Relaxed structures: TaC

A uniaxial stress strained TaC along [111]. Positive strain is tensile. The atoms and the rest of the lattice relaxed, so that the only stress is the imposed one.

TaC (Fm-3m), -2% uniaxial strain along [111], relaxed in PBE (GPAW):
{"group": "R-3m", "cell": {"a": 3.184, "c": 7.6}, "sites": [["C", "3b", 0, 0, 0.5], ["Ta", "3a", 0, 0, 0]]}

TaC (Fm-3m), -1% uniaxial strain along [111], relaxed in PBE (GPAW):
{"group": "R-3m", "cell": {"a": 3.175, "c": 7.677}, "sites": [["C", "3b", 0, 0, 0.5], ["Ta", "3a", 0, 0, 0]]}

TaC (Fm-3m), +1% uniaxial strain along [111], relaxed in PBE (GPAW):
{"group": "R-3m", "cell": {"a": 3.157, "c": 7.832}, "sites": [["C", "3b", 0, 0, 0.5], ["Ta", "3a", 0, 0, 0]]}

TaC (Fm-3m), +2% uniaxial strain along [111], relaxed in PBE (GPAW):
{"group": "R-3m", "cell": {"a": 3.148, "c": 7.91}, "sites": [["C", "3b", 0, 0, 0.5], ["Ta", "3a", 0, 0, 0]]}

TaC (Fm-3m), +2% uniaxial strain along [111], other dimensions held, relaxed in PBE (GPAW):
{"group": "R-3m", "cell": {"a": 3.166, "c": 7.91}, "sites": [["C", "3b", 0, 0, 0.5], ["Ta", "3a", 0, 0, 0]]}
